Relaxed structures: K2SnO3

Biaxial strain was applied to K2SnO3 in the (100) plane. Positive strain is tensile. The atoms and the rest of the lattice relaxed, so that the only stress is the imposed one.

K2SnO3 (Pnma), relaxed in PBEsol (Quantum ESPRESSO):
{"group": "Pnma", "cell": {"a": 5.76, "b": 10.335, "c": 6.974}, "sites": [["K", "8d", 0.2332, 0.0877, 0.8857], ["O", "4c", 0.1503, 0.75, 0.1114], ["O", "8d", 0.0082, 0.1197, 0.2768], ["Sn", "4c", 0.2296, 0.75, 0.8412]]}

K2SnO3 (Pnma), +1.5% biaxial strain in the (100) plane, relaxed in PBEsol (Quantum ESPRESSO):
{"group": "Pnma", "cell": {"a": 5.732, "b": 10.491, "c": 7.079}, "sites": [["K", "8d", 0.2359, 0.0883, 0.8848], ["O", "4c", 0.1503, 0.75, 0.1082], ["O", "8d", 0.0085, 0.1212, 0.2773], ["Sn", "4c", 0.2285, 0.75, 0.8409]]}

K2SnO3 (Pnma), +3% biaxial strain in the (100) plane, relaxed in PBEsol (Quantum ESPRESSO):
{"group": "Pnma", "cell": {"a": 5.704, "b": 10.646, "c": 7.184}, "sites": [["K", "8d", 0.239, 0.089, 0.8842], ["O", "4c", 0.1486, 0.75, 0.1047], ["O", "8d", 0.0088, 0.1227, 0.2784], ["Sn", "4c", 0.2269, 0.75, 0.8405]]}

K2SnO3 (Pnma), +4.5% biaxial strain in the (100) plane, relaxed in PBEsol (Quantum ESPRESSO):
{"group": "Pnma", "cell": {"a": 5.678, "b": 10.801, "c": 7.288}, "sites": [["K", "8d", 0.2429, 0.0899, 0.8843], ["O", "4c", 0.1447, 0.75, 0.101], ["O", "8d", 0.0096, 0.1243, 0.2802], ["Sn", "4c", 0.2246, 0.75, 0.84]]}

K2SnO3 (Pnma), +4.5% biaxial strain in the (100) plane, other dimensions held, relaxed in PBEsol (Quantum ESPRESSO):
{"group": "Pnma", "cell": {"a": 5.76, "b": 10.801, "c": 7.288}, "sites": [["K", "8d", 0.2405, 0.0897, 0.8838], ["O", "4c", 0.1456, 0.75, 0.1006], ["O", "8d", 0.0163, 0.1246, 0.2768], ["Sn", "4c", 0.2203, 0.75, 0.8387]]}
